Tetragonal IrAgCu6 from first principles

The starting structure is that of PtCu3 (Pm-3m), with Pt replaced by equal parts of Ir and Ag in one ordered arrangement.

r2SCAN: meta-GGA DFT (our DFT code), gave the structure
PBEsol: plane-wave DFT (our DFT code), relaxed for itself

Computing times, on virtual CPUs of a shared AMD EPYC server
Method | k-points | One run
r2SCAN (our DFT code) | 11×11×5 | 57 s on 1 CPU
PBEsol (our DFT code) | 11×11×5 | 45 s on 1 CPU
r2SCAN+SOC (our DFT code) | 11×11×5 | 64 s on 2 CPUs
MS-B86bl (VASP) | 11×11×5 | not given
HSE06 (our DFT code) | 9×9×4 | 92 s on 6 CPUs
One run is the wall time to compute the 8-atom cell from scratch, at fixed geometry with those k-points, plus any analysis of its bands, orbitals and charges, which differs between methods.

The resistivity is only the part that phonons cause in a perfect, ordered crystal, by the Boltzmann equation with harmonic phonons and no thermal expansion. In tests, half of 74 compounds measured 1.1 to 2 times r2SCAN's value, or 1.2 to 2.1 times PBEsol's, in part from their defects. A quarter measured more, carbides often several times as much, and a few about a third less than was computed. Spin-orbit coupling is left out, and can matter with Ir: in tests with Ta, W, Re, Ir and Pt, leaving it out put the resistivity 4 to 36% low. The mean over directions is the inverse of the mean conductivity, and is near a polycrystal's value.

The crystal is tetragonal (P4/mmm). Its primitive cell in extended XYZ format, in Å:
8
Lattice="3.6967 0 0 0 3.6967 0 0 0 7.3673" pbc="T T T"
Cu 1.848 1.848 0
Cu 1.848 0 1.886
Cu 0 1.848 1.886
Cu 1.848 1.848 3.684
Cu 1.848 0 5.481
Cu 0 1.848 5.481
Ag 0 0 0
Ir 0 0 3.684

Formation energy (eV/atom): r2SCAN gives 0.096, PBEsol gives 0.100
Volume per atom (Å³): r2SCAN gives 12.59, PBEsol gives 12.40
Resistivity from phonons at 300 K (mean over directions), in μΩ cm: r2SCAN gives 7.30, PBEsol gives 7.37
Bulk modulus (GPa): PBEsol gives 179

It has no band gap in r2SCAN, and the states at the Fermi level are mainly Cu d and Ir d. It has none in HSE06 either.

At 0 K, r2SCAN finds no imaginary vibration in a supercell of 256 atoms. In r2SCAN it is unstable against its elements.